YPtPdIn (F-43m)

The starting structure is a calculated one from the Alexandria database (agm001296375).

The geometry is from r2SCAN (our DFT code, 500 eV cutoff) under symmetry constraints. Values from the hybrid HSE06 (our DFT code) follow a separate relaxation.

Computing times, on virtual CPUs of a shared AMD EPYC server
Method | k-points | One run
r2SCAN (our DFT code) | 10×10×10 | 32 s on 1 CPU
r2SCAN (VASP) | 10×10×10 | not given
LAK (VASP) | 10×10×10 | not given
HSE06 (our DFT code) | 8×8×8 | 47 s on 4 CPUs
PBEsol+DMFT (w2dynamics) | 16×16×16 | not given
One run is the wall time to compute the 4-atom cell from scratch, at fixed geometry with those k-points, plus any analysis of its bands, orbitals and charges, which differs between methods. DMFT's k-points and times are for primitive cells, which can have fewer atoms, and one run covers its bands and all the iterations of its loop.

The plasma energy is the unscreened one, from the bands' slopes on the Fermi surface, which was sampled on a fine grid of its own, and not on the k-mesh. It is not the plasmon's energy, which is shifted by transitions between bands. Among metals that have been measured, Drude fits to optical data mostly come within 10% of such values for simple and noble metals. They are up to about 40% lower for transition metals and their compounds, and lower still for strongly correlated ones. Spin-orbit coupling can matter with Pt: in tests on metals with 5d elements, it lowered the plasma energy by 5% typically and 17% at most. The product ρλ of resistivity and mean free path follows from the Fermi surface alone, which was sampled on a fine grid of its own, and not on the k-mesh. It assumes one mean free path λ for all electrons, and gives neither ρ nor λ by itself. The smaller it is, the less resistivity a thin film's or wire's surfaces add. As a guide to real films it is rough: among metals that have been measured, fits to resistivity against thickness match it for some, and are larger for most, at times tenfold. Spin-orbit coupling can matter with Pt: in tests on W and Pt, it raised ρλ by 10 to 25%. HSE06 tends to make a metal's bands too wide and its moments too large, so a GGA is often nearer to measurement.

The crystal is cubic (F-43m). Its primitive cell in extended XYZ format, in Å:
4
Lattice="0 3.3759 3.3759 3.3759 0 3.3759 3.3759 3.3759 0" pbc="T T T"
Y 0 0 0
Pd 5.064 5.064 5.064
In 3.376 3.376 3.376
Pt 1.688 1.688 1.688

At 0 K, r2SCAN finds no imaginary vibration at the zone centre, though PBEsol in our DFT code finds an imaginary vibration in a supercell of 256 atoms, which may only come from too few k-points.

Method | Formation energy (eV/atom) | Volume per atom (Å³) | Drude plasma energy (mean over directions), in eV | Resistivity times mean free path, ρλ (mean over directions), in 10⁻¹⁶ Ω m²
r2SCAN | −0.968 | 19.24 | 6.00 | 10.6
HSE06 | −1.069 | 19.29 | n/a | n/a

It has no band gap in r2SCAN. It has none in HSE06 either. Dynamical mean-field theory (PBEsol+DMFT in w2dynamics; U = 5.1 eV and J = 0.7 eV on Pd d) describes the paramagnet at 600 K. Such results depend on U and J. The paramagnet is a Fermi liquid. It has a mass enhancement of 1.0 and no large unscreened d moment.